Relaxed structures: In2Ga2AlAs5

Films of In2Ga2AlAs5 with (11-20) faces were cut to different thicknesses. Each has the bulk's composition, and bare surfaces. Indices refer to the conventional cell of the ordered crystal (R3m). The in-plane lattice was held at the bulk's, and all atoms relaxed.

In2Ga2AlAs5 (R3m), relaxed in PBEsol:
{"group": "R3m", "cell": {"a": 4.124, "c": 50.61}, "sites": [["Al", "3a", 0, 0, 0.6002], ["As", "3a", 0, 0, 0.147], ["As", "3a", 0, 0, 0.3532], ["As", "3a", 0, 0, 0.5519], ["As", "3a", 0, 0, 0.75], ["As", "3a", 0, 0, 0.9484], ["Ga", "3a", 0, 0, 0.4015], ["Ga", "3a", 0, 0, 0.7985], ["In", "3a", 0, 0, 0.0004], ["In", "3a", 0, 0, 0.1989]]}

The (11-20) surface of In2Ga2AlAs5 (R3m), 4.1 Å film, relaxed in PBEsol:
20
Lattice="17.0367 0.0027 0 -0.9993 7.0725 0 0 0 15.0628" pbc="T T F"
As 11.296 0.187 6.119
As 0.278 5.961 6.12
As 14.105 2.977 6.311
As 7.062 4.334 6.329
As 4.129 1.643 6.356
Al 13.361 0.839 7.244
In 16.417 3.785 7.244
Ga 2.369 6.559 7.205
Ga 6.288 2.234 7.3
In 9.392 5.089 7.264
In 16.917 0.248 7.819
In 9.892 1.553 7.799
Al 12.861 4.375 7.819
Ga 5.789 5.77 7.763
Ga 2.869 3.023 7.858
As 7.561 0.798 8.734
As 3.629 5.179 8.707
As 13.605 6.514 8.752
As 0.778 2.425 8.943
As 10.796 3.723 8.944

The (11-20) surface of In2Ga2AlAs5 (R3m), 6.2 Å film, relaxed in PBEsol:
30
Lattice="17.0367 0.0027 0 -0.9993 7.0725 0 0 0 17.1257" pbc="T T F"
As 11.115 0.435 6.142
As 0.133 6.128 6.147
As 4.016 1.755 6.349
As 13.918 3.158 6.335
As 6.812 4.554 6.334
In 16.431 3.718 6.798
In 9.336 5.108 6.789
Ga 2.391 6.536 6.937
Al 13.367 0.86 6.951
Ga 6.309 2.253 6.973
As 7.577 0.85 8.563
In 10.233 1.208 8.563
As 0.806 2.379 8.563
Ga 3.268 2.649 8.563
As 10.746 3.784 8.563
Al 13.212 4.018 8.563
As 3.622 5.144 8.563
Ga 6.101 5.442 8.563
As 13.602 6.519 8.563
In -0.772 6.89 8.563
Al 13.367 0.86 10.174
Ga 6.309 2.253 10.152
Ga 2.391 6.536 10.189
In 16.431 3.718 10.328
In 9.336 5.108 10.337
As 4.016 1.755 10.777
As 13.918 3.158 10.791
As 6.812 4.554 10.792
As 11.115 0.435 10.983
As 0.133 6.128 10.978

The (11-20) surface of In2Ga2AlAs5 (R3m), 8.3 Å film, relaxed in PBEsol:
40
Lattice="17.0367 0.0027 0 -0.9993 7.0725 0 0 0 19.1885" pbc="T T F"
As 11.121 0.411 6.051
As 0.184 6.1 6.056
As 13.914 3.162 6.341
As 3.984 1.769 6.384
As 6.834 4.546 6.357
In 16.393 3.782 6.912
In 9.325 5.16 6.927
Al 13.292 0.905 7.048
Ga 2.361 6.568 7.042
Ga 6.239 2.3 7.111
In 10.112 1.298 8.331
In -0.866 6.983 8.324
Ga 3.154 2.741 8.497
Al 13.16 4.107 8.48
Ga 6.049 5.523 8.481
As 7.507 0.905 8.638
As 3.597 5.196 8.635
As 13.557 6.581 8.608
As 0.721 2.432 8.651
As 10.719 3.817 8.653
As 11.219 0.281 10.536
As 0.221 5.968 10.538
As 4.096 1.66 10.553
As 14.056 3.044 10.581
As 7.007 4.441 10.551
Al 13.66 0.571 10.708
Ga 6.548 1.987 10.708
Ga 2.654 6.277 10.692
In -0.367 3.446 10.865
In 9.612 4.834 10.857
Ga 2.861 3.032 12.147
Al 12.792 4.441 12.14
Ga 5.74 5.836 12.078
In 16.893 0.246 12.276
In 9.824 1.624 12.262
As 7.334 1.01 12.831
As 3.484 5.305 12.804
As 13.414 6.698 12.847
As 0.684 2.564 13.132
As 10.621 3.947 13.138
